Trigonal CoPdMn2 from first principles

This crystal was built from CoPdNi2 (R-3m) by replacing Ni by Mn.

The geometry is from PBEsol (our DFT code, 420 eV cutoff) under symmetry constraints. Values from the hybrid HSE06 (our DFT code), r2SCAN (our DFT code) and BEEF-vdW (VASP) follow a separate relaxation.

Computing times, on virtual CPUs of a shared AMD EPYC server
Method | k-points | One run
PBEsol (our DFT code) | 15×15×15 | 1.8 min on 1 CPU
BEEF-vdW (VASP) | 15×15×15 | not given
r2SCAN (our DFT code) | 15×15×15 | 1.7 min on 1 CPU
HSE06 (our DFT code) | 14×14×14 | 2.7 min on 16 CPUs
PBEsol+DMFT (w2dynamics) | 14×14×14 | not given
One run is the wall time to compute the 4-atom cell from scratch, at fixed geometry with those k-points, plus any analysis of its bands, orbitals and charges, which differs between methods. DMFT's k-points and times are for primitive cells, which can have fewer atoms, and one run covers its bands and all the iterations of its loop.

The formation energy's elemental references include antiferromagnetic fcc Mn. HSE06 tends to make a metal's bands too wide and its moments too large, so a GGA is often nearer to measurement. BEEF-vdW is a GGA with nonlocal correlation for dispersion forces, fitted with surface chemistry in mind. The density of states is a broadened average over interpolated bands, and can be 20% or more from the value at the Fermi level itself. The spins were started parallel, and another order may lie lower.

The crystal is trigonal (R-3m). Its primitive cell in JSON:
{"lattice_angstrom": [[2.7071, 0.0, 0.0], [-1.3536, -2.3444, 0.0], [0.0, 1.5629, -7.9992]], "species": ["Co", "Mn", "Mn", "Pd"], "fractional": [[0.0, 0.0, 0.0], [0.7441, 0.4883, 0.2324], [0.2559, 0.5117, 0.7676], [0.5, 0.0, 0.5]]}

Formation energy (eV/atom): PBEsol gives 0.199, BEEF-vdW gives 0.061
Spin moment per atom (μB): PBEsol gives 1.94, HSE06 gives 2.67, r2SCAN gives 2.47, BEEF-vdW gives 2.33
Volume per atom (Å³): PBEsol gives 12.69, BEEF-vdW gives 14.13
Density of states within 0.4 eV of E_F (states/eV per atom): PBEsol gives 1.22, HSE06 gives 0.39, r2SCAN gives 0.52, BEEF-vdW gives 0.88

It has no band gap in PBEsol, and the states at the Fermi level are mainly Mn d and Co d. It has none in HSE06 either. The machine-learned potential SevenNet-l3i5 has no result, as it relaxes the crystal to another structure. Dynamical mean-field theory (PBEsol+DMFT in w2dynamics; U = 7.3 eV and J = 0.88 eV on Co d; U = 6 eV and J = 0.76 eV on Mn d; U = 5.1 eV and J = 0.7 eV on Pd d) describes the paramagnet at 600 K. Such results depend on U and J. The paramagnet is a bad metal, in which d electrons of Mn scatter too strongly to form quasiparticles, so it has no mass enhancement. It has unscreened d moments of up to 3.5 μB.

At 0 K, PBEsol finds no imaginary vibration at the zone centre. In PBEsol it is unstable against its elements.